Relaxed structures: MgSbSe3

In a sheet of MgSbSe3, a fraction x of the Se atoms was replaced by S. Every composition used one cell of 10 atoms with 6 of these sites, and the atoms and the in-plane lattice relaxed.

A sheet of MgSbSe3, relaxed in PBE:
10
Lattice="6.7461 0 0 -3.3731 5.8423 0 0 0 16.594" pbc="T T F"
Se 4.615 0.203 6.478
Se 1.242 1.744 6.478
Se 4.263 3.895 6.478
Sb 0 3.895 6.912
Mg 0 0 8.297
Mg 3.373 1.947 8.297
Sb 0 3.895 9.683
Se 2.131 0.203 10.117
Se 5.505 1.744 10.117
Se 2.483 3.895 10.117

A sheet of Mg2Sb2Se5S, relaxed in PBE:
10
Lattice="6.7038 -0.015 0 -3.3649 5.7982 0 0 0 16.5998" pbc="T T F"
Se 4.602 0.221 6.489
Se 1.249 1.712 6.497
Se 4.206 3.86 6.497
Sb -0.006 3.865 6.865
Mg -0.016 0.032 8.363
Mg 3.384 1.925 8.363
Sb -0.033 3.819 9.629
S 5.487 1.753 9.972
Se 2.117 0.159 10.161
Se 2.427 3.835 10.161

A sheet of Mg2Sb2Se3S3, relaxed in PBE:
10
Lattice="6.5925 0.0012 0 -3.2952 5.7075 0 0 0 16.539" pbc="T T F"
Se 1.203 1.723 6.373
S 4.476 0.155 6.568
S 4.221 3.813 6.568
Sb -0.015 3.832 6.95
Mg 3.317 1.871 8.205
Mg 3.315 5.675 8.205
Sb -0.026 3.852 9.699
S 2.078 0.207 9.904
Se 5.356 1.694 10.112
Se 2.449 3.821 10.112

A sheet of Mg2Sb2SeS5, relaxed in PBE:
10
Lattice="6.5109 0 0 -3.2554 5.6086 0 0 0 16.4783" pbc="T T F"
Se 4.102 3.739 6.369
S 4.477 0.186 6.564
S 1.221 1.683 6.564
Sb 0.049 3.739 6.822
Mg 6.493 0.023 8.301
Mg 3.238 1.847 8.301
Sb -0.009 3.739 9.556
S 2.069 0.151 9.973
S 5.325 1.719 9.973
S 2.334 3.739 9.968

A sheet of MgSbS3, relaxed in PBE:
10
Lattice="6.4442 0 0 -3.2221 5.5809 0 0 0 16.448" pbc="T T F"
S 4.395 0.172 6.504
S 1.173 1.689 6.504
S 4.098 3.721 6.504
Sb 0 3.721 6.861
Mg 0 0 8.224
Mg 3.222 1.86 8.224
Sb 0 3.721 9.587
S 2.049 0.172 9.944
S 5.271 1.689 9.944
S 2.346 3.721 9.944
